Nb3Co (Pm-3n)

Nb3Co was built from Nb3Ir (Pm-3n) by replacing Ir by Co.

PBEsol: plane-wave DFT (VASP), gave the structure
PET-OMat-S: machine-learned potential, relaxed for itself
r2SCAN: meta-GGA DFT (VASP), at the PBEsol geometry

Computing times, on virtual CPUs of a shared Intel Xeon server
Method | k-points | One run
PBEsol (VASP) | 7×7×7 | 75 s on 1 CPU
r2SCAN (VASP) | 7×7×7 | 7 min on 1 CPU
PET-OMat-S | n/a | under 1 s on 1 CPU
One run is the wall time to compute the 8-atom cell from scratch, at fixed geometry with those k-points, plus any analysis of its bands, orbitals and charges, which differs between methods.

The properties listed below are for a state with no moment on Co. The density of states is a broadened average over interpolated bands, and can be 20% or more from the value at the Fermi level itself.

The crystal is cubic, Pm-3n (No. 223), with a = 5.013 Å. Its sites are Nb 6c (0, 1/2, 1/4); Co 2a (0, 0, 0).

Property | Method and value
Formation energy (eV/atom) | PBEsol gives −0.063, PET-OMat-S gives −0.031
Volume per atom (Å³) | PBEsol gives 15.75, PET-OMat-S gives 16.50
Bulk modulus (GPa) | PET-OMat-S gives 182
Density of states at E_F (states/eV per atom) | PBEsol gives 0.87, r2SCAN gives 0.73

It has no band gap in PBEsol, and the states at the Fermi level are mainly Nb d and Co d.

At 0 K, PET-OMat-S finds no imaginary vibration in a supercell of 64 atoms.